Crystal record: Ti3Pb (Pm-3n)

This crystal was built from Ti3Sn (Pm-3n) by replacing Sn by Pb.

Method
r2SCAN: meta-GGA DFT (our DFT code), gave the structure
HSE06: hybrid DFT (our DFT code), relaxed for itself
PBEsol: plane-wave DFT (our DFT code), relaxed for itself
MACE-MPA-0: machine-learned potential, relaxed for itself

Computing times, on virtual CPUs of a shared AMD EPYC server
Method | k-points | One run
r2SCAN (our DFT code) | 8×8×8 | 56 s on 1 CPU
r2SCAN (VASP) | 8×8×8 | not given
PBEsol (our DFT code) | 8×8×8 | 44 s on 1 CPU
rMS-RPBEl (VASP) | 8×8×8 | not given
r2SCAN+rVV10 (our DFT code) | 8×8×8 | 42 s on 2 CPUs
HSE03 (our DFT code) | 8×8×8 | 84 s on 16 CPUs
HSE06 (our DFT code) | 8×8×8 | 75 s on 16 CPUs
MACE-MPA-0 | n/a | under 1 s on 1 CPU
One run is the wall time to compute the 8-atom cell from scratch, at fixed geometry with those k-points, plus any analysis of its bands, orbitals and charges, which differs between methods.

r2SCAN tends to overstate a metal's moments. HSE06 tends to make a metal's bands too wide and its moments too large, so a GGA is often nearer to measurement. The density of states is a broadened average over interpolated bands, and can be 20% or more from the value at the Fermi level itself. The spins were started parallel, and another order may lie lower.

Structure
The crystal is cubic (Pm-3n). Its primitive cell in POSCAR format:
Ti3Pb
1.0
5.3199 0 0
0 5.3199 0
0 0 5.3199
Ti Pb
6 2
Direct
0.25 0 0.5
0.75 0 0.5
0.5 0.75 0
0.5 0.25 0
0 0.5 0.75
0 0.5 0.25
0 0 0
0.5 0.5 0.5

Properties
Property | r2SCAN | HSE06 | PBEsol | MACE-MPA-0
Formation energy (eV/atom) | −0.171 | −0.193 | −0.130 | −0.078
Spin moment per atom (μB) | 0.86 | 0.93 | 0.13 | n/a
Volume per atom (Å³) | 18.82 | 18.65 | 17.86 | 18.51
Bulk modulus (GPa) | n/a | n/a | n/a | 106
Density of states within 0.4 eV of E_F (states/eV per atom) | 0.79 | 0.40 | 1.47 | n/a

It has no band gap in r2SCAN, and the states at the Fermi level are mainly Ti d. It has none in HSE03 or HSE06 either.

Stability
At 0 K, PBEsol finds no imaginary vibration at the zone centre.